Relaxed structures: Cu2InAlO4

In Cu2InAlO4, every In atom was replaced by Sc or Ga. Each began in the structure of Cu2InAlO4, and the atoms and the lattice relaxed within its symmetry.

Cu2ScAlO4 (P2/m), relaxed in PBEsol (VASP):
{"group": "P2/m", "cell": {"a": 5.288, "b": 3.027, "c": 5.903, "beta": 107.62}, "sites": [["Al", "1g", 0.5, 0, 0.5], ["Cu", "1a", 0, 0, 0], ["Cu", "1e", 0.5, 0.5, 0], ["O", "2m", 0.1339, 0, 0.3246], ["O", "2n", 0.4138, 0.5, 0.6748], ["Sc", "1f", 0, 0.5, 0.5]]}

Cu2ScAlO4 (P2/m), relaxed in PBE (CP2K):
{"group": "P2/m", "cell": {"a": 5.339, "b": 3.062, "c": 5.999, "beta": 107.56}, "sites": [["Al", "1g", 0.5, 0, 0.5], ["Cu", "1a", 0, 0, 0], ["Cu", "1e", 0.5, 0.5, 0], ["O", "2m", 0.1337, 0, 0.327], ["O", "2n", 0.4126, 0.5, 0.6729], ["Sc", "1f", 0, 0.5, 0.5]]}

Cu2GaAlO4 (P2/m), relaxed in PBEsol (VASP):
{"group": "P2/m", "cell": {"a": 5.055, "b": 2.91, "c": 5.921, "beta": 106.5}, "sites": [["Al", "1g", 0.5, 0, 0.5], ["Cu", "1a", 0, 0, 0], ["Cu", "1e", 0.5, 0.5, 0], ["Ga", "1f", 0, 0.5, 0.5], ["O", "2m", 0.119, 0, 0.3252], ["O", "2n", 0.4012, 0.5, 0.6736]]}

Cu2GaAlO4 (P2/m), relaxed in PBE (CP2K):
{"group": "P2/m", "cell": {"a": 5.131, "b": 2.951, "c": 6.018, "beta": 106.49}, "sites": [["Al", "1g", 0.5, 0, 0.5], ["Cu", "1a", 0, 0, 0], ["Cu", "1e", 0.5, 0.5, 0], ["Ga", "1f", 0, 0.5, 0.5], ["O", "2m", 0.1212, 0, 0.3273], ["O", "2n", 0.4017, 0.5, 0.6715]]}

Cu2GaAlO4 (P2/m), held on the lattice of Cu2InAlO4, relaxed in PBEsol (VASP):
{"group": "P2/m", "cell": {"a": 5.409, "b": 3.06, "c": 5.97, "beta": 108.0}, "sites": [["Al", "1g", 0.5, 0, 0.5], ["Cu", "1a", 0, 0, 0], ["Cu", "1e", 0.5, 0.5, 0], ["Ga", "1f", 0, 0.5, 0.5], ["O", "2m", 0.1181, 0, 0.3307], ["O", "2n", 0.4027, 0.5, 0.6699]]}

Cu2GaAlO4 (P2/m), held on the lattice of Cu2InAlO4, relaxed in PBE (CP2K):
{"group": "P2/m", "cell": {"a": 5.492, "b": 3.111, "c": 6.07, "beta": 108.11}, "sites": [["Al", "1g", 0.5, 0, 0.5], ["Cu", "1a", 0, 0, 0], ["Cu", "1e", 0.5, 0.5, 0], ["Ga", "1f", 0, 0.5, 0.5], ["O", "2m", 0.12, 0, 0.333], ["O", "2n", 0.4037, 0.5, 0.6681]]}
